Relaxed structures: In3Al3P2As4

In In3Al3P2As4, every P atom was replaced by N or Sb. Each began in the structure of In3Al3P2As4, and the atoms and the lattice relaxed within its symmetry.

In3Al3P2As4 (P3m1), relaxed in optB88-vdW (Quantum ESPRESSO):
{"group": "P3m1", "cell": {"a": 4.141, "c": 20.44}, "sites": [["Al", "1b", "1/3", "2/3", 0.3007], ["Al", "1c", "2/3", "1/3", 0.4515], ["Al", "1c", "2/3", "1/3", 0.9621], ["As", "1a", 0, 0, 0.9997], ["As", "1b", "1/3", "2/3", 0.1802], ["As", "1b", "1/3", "2/3", 0.6618], ["As", "1c", "2/3", "1/3", 0.8415], ["In", "1a", 0, 0, 0.1301], ["In", "1a", 0, 0, 0.6115], ["In", "1b", "1/3", "2/3", 0.7912], ["P", "1a", 0, 0, 0.485], ["P", "1c", "2/3", "1/3", 0.3346]]}

In3Al3P2As4 (P3m1), relaxed in MS1 (VASP):
{"group": "P3m1", "cell": {"a": 4.12, "c": 20.328}, "sites": [["Al", "1b", "1/3", "2/3", 0.3002], ["Al", "1c", "2/3", "1/3", 0.4516], ["Al", "1c", "2/3", "1/3", 0.9619], ["As", "1a", 0, 0, 0.9998], ["As", "1b", "1/3", "2/3", 0.1795], ["As", "1b", "1/3", "2/3", 0.6622], ["As", "1c", "2/3", "1/3", 0.841], ["In", "1a", 0, 0, 0.13], ["In", "1a", 0, 0, 0.6124], ["In", "1b", "1/3", "2/3", 0.7914], ["P", "1a", 0, 0, 0.4856], ["P", "1c", "2/3", "1/3", 0.3344]]}

In3Al3P2As4 (P3m1), relaxed in AM05 (SIESTA):
{"group": "P3m1", "cell": {"a": 4.13, "c": 20.325}, "sites": [["Al", "1b", "1/3", "2/3", 0.3008], ["Al", "1c", "2/3", "1/3", 0.452], ["Al", "1c", "2/3", "1/3", 0.962], ["As", "1a", 0, 0, 0.9997], ["As", "1b", "1/3", "2/3", 0.1798], ["As", "1b", "1/3", "2/3", 0.6617], ["As", "1c", "2/3", "1/3", 0.8409], ["In", "1a", 0, 0, 0.1301], ["In", "1a", 0, 0, 0.6119], ["In", "1b", "1/3", "2/3", 0.7912], ["P", "1a", 0, 0, 0.4855], ["P", "1c", "2/3", "1/3", 0.3344]]}

In3Al3N2As4 (P3m1), unstable to distortion according to a learned potential, relaxed in r2SCAN (VASP):
{"group": "P3m1", "cell": {"a": 3.865, "c": 19.446}, "sites": [["Al", "1b", "1/3", "2/3", 0.3276], ["Al", "1c", "2/3", "1/3", 0.4458], ["Al", "1c", "2/3", "1/3", 0.9629], ["As", "1a", 0, 0, 0.0083], ["As", "1b", "1/3", "2/3", 0.2029], ["As", "1b", "1/3", "2/3", 0.6439], ["As", "1c", "2/3", "1/3", 0.8379], ["In", "1a", 0, 0, 0.1426], ["In", "1a", 0, 0, 0.5811], ["In", "1b", "1/3", "2/3", 0.7765], ["N", "1a", 0, 0, 0.4697], ["N", "1c", "2/3", "1/3", 0.3508]]}

In3Al3N2As4 (P3m1), unstable to distortion according to a learned potential, relaxed in PBEsol (VASP):
{"group": "P3m1", "cell": {"a": 3.845, "c": 19.487}, "sites": [["Al", "1b", "1/3", "2/3", 0.3293], ["Al", "1c", "2/3", "1/3", 0.4464], ["Al", "1c", "2/3", "1/3", 0.9626], ["As", "1a", 0, 0, 0.009], ["As", "1b", "1/3", "2/3", 0.2039], ["As", "1b", "1/3", "2/3", 0.6434], ["As", "1c", "2/3", "1/3", 0.8376], ["In", "1a", 0, 0, 0.1427], ["In", "1a", 0, 0, 0.5797], ["In", "1b", "1/3", "2/3", 0.7754], ["N", "1a", 0, 0, 0.4689], ["N", "1c", "2/3", "1/3", 0.351]]}

In3Al3N2As4 (P3m1), unstable to distortion according to a learned potential, relaxed in optB88-vdW (Quantum ESPRESSO):
{"group": "P3m1", "cell": {"a": 3.894, "c": 19.667}, "sites": [["Al", "1b", "1/3", "2/3", 0.3281], ["Al", "1c", "2/3", "1/3", 0.4459], ["Al", "1c", "2/3", "1/3", 0.963], ["As", "1a", 0, 0, 0.0082], ["As", "1b", "1/3", "2/3", 0.2033], ["As", "1b", "1/3", "2/3", 0.6437], ["As", "1c", "2/3", "1/3", 0.8382], ["In", "1a", 0, 0, 0.1426], ["In", "1a", 0, 0, 0.5803], ["In", "1b", "1/3", "2/3", 0.7762], ["N", "1a", 0, 0, 0.4694], ["N", "1c", "2/3", "1/3", 0.3511]]}

In3Al3Sb2As4 (P3m1), relaxed in PBEsol (VASP):
{"group": "P3m1", "cell": {"a": 4.278, "c": 20.924}, "sites": [["Al", "1b", "1/3", "2/3", 0.281], ["Al", "1c", "2/3", "1/3", 0.4532], ["Al", "1c", "2/3", "1/3", 0.9612], ["As", "1a", 0, 0, 0.9942], ["As", "1b", "1/3", "2/3", 0.1638], ["As", "1b", "1/3", "2/3", 0.6753], ["As", "1c", "2/3", "1/3", 0.8439], ["In", "1a", 0, 0, 0.1207], ["In", "1a", 0, 0, 0.6323], ["In", "1b", "1/3", "2/3", 0.8011], ["Sb", "1a", 0, 0, 0.4976], ["Sb", "1c", "2/3", "1/3", 0.3258]]}

In3Al3Sb2As4 (P3m1), relaxed in optB88-vdW (Quantum ESPRESSO):
{"group": "P3m1", "cell": {"a": 4.32, "c": 21.143}, "sites": [["Al", "1b", "1/3", "2/3", 0.2818], ["Al", "1c", "2/3", "1/3", 0.4527], ["Al", "1c", "2/3", "1/3", 0.9613], ["As", "1a", 0, 0, 0.9944], ["As", "1b", "1/3", "2/3", 0.165], ["As", "1b", "1/3", "2/3", 0.6749], ["As", "1c", "2/3", "1/3", 0.8444], ["In", "1a", 0, 0, 0.1212], ["In", "1a", 0, 0, 0.6313], ["In", "1b", "1/3", "2/3", 0.8009], ["Sb", "1a", 0, 0, 0.4963], ["Sb", "1c", "2/3", "1/3", 0.3258]]}

In3Al3Sb2As4 (P3m1), relaxed in MS1 (VASP):
{"group": "P3m1", "cell": {"a": 4.301, "c": 21.032}, "sites": [["Al", "1b", "1/3", "2/3", 0.2814], ["Al", "1c", "2/3", "1/3", 0.4531], ["Al", "1c", "2/3", "1/3", 0.961], ["As", "1a", 0, 0, 0.9947], ["As", "1b", "1/3", "2/3", 0.1645], ["As", "1b", "1/3", "2/3", 0.6748], ["As", "1c", "2/3", "1/3", 0.8438], ["In", "1a", 0, 0, 0.1214], ["In", "1a", 0, 0, 0.6315], ["In", "1b", "1/3", "2/3", 0.8006], ["Sb", "1a", 0, 0, 0.4972], ["Sb", "1c", "2/3", "1/3", 0.3258]]}

In3Al3Sb2As4 (P3m1), relaxed in AM05 (SIESTA):
{"group": "P3m1", "cell": {"a": 4.302, "c": 21.047}, "sites": [["Al", "1b", "1/3", "2/3", 0.2817], ["Al", "1c", "2/3", "1/3", 0.453], ["Al", "1c", "2/3", "1/3", 0.9613], ["As", "1a", 0, 0, 0.9944], ["As", "1b", "1/3", "2/3", 0.1645], ["As", "1b", "1/3", "2/3", 0.6749], ["As", "1c", "2/3", "1/3", 0.844], ["In", "1a", 0, 0, 0.1211], ["In", "1a", 0, 0, 0.6315], ["In", "1b", "1/3", "2/3", 0.8008], ["Sb", "1a", 0, 0, 0.4969], ["Sb", "1c", "2/3", "1/3", 0.3259]]}
